Trigonal Al4Te3 from first principles

Al4Te3 was built from Bi4Te3 (R-3m) by replacing Bi by Al.

The DFT code relaxed the cell in PBE+D3(BJ), with the DFT code's soft PAW datasets, plane waves to 420 eV, Gaussian smearing of 0.1 eV.

Computing times, on virtual CPUs of a shared Intel Xeon (Granite Rapids) server
Method | k-points | One run
PBE+D3(BJ) | 11×11×11 | 84 s on 2 CPUs
r2SCAN+rVV10+SOC | 11×11×11 | 7.6 min on 2 CPUs
One run is the wall time to compute the 7-atom cell from scratch, at fixed geometry with those k-points, plus any analysis of its bands, orbitals and charges, which differs between methods.

The density of states is a broadened average over interpolated bands, and can be 20% or more from the value at the Fermi level itself.

Formation energy (eV/atom): PBE+D3(BJ) gives −0.095
Volume per atom (Å³): PBE+D3(BJ) gives 23.53
Density of states at E_F (states/eV per atom): PBE+D3(BJ) gives 0.37
Highest phonon at Γ (cm⁻¹): PBE+D3(BJ) gives 289

It has no band gap in PBE+D3(BJ), and the states at the Fermi level are mainly Al p, Al s and Te p.

At 0 K, PBE+D3(BJ) finds no imaginary vibration at the zone centre.

The crystal is trigonal (R-3m). Its primitive cell in extended XYZ format, in Å:
7
Lattice="-3.9845 0 0 1.9922 -3.4507 0 1.9922 1.1502 11.9816" pbc="T T T"
Te 0 0 0
Te 1.992 -1.15 8.531
Te -1.992 -1.15 3.451
Al 0 0 10.26
Al 0 -2.3 1.721
Al 0 0 5.217
Al 0 -2.3 6.764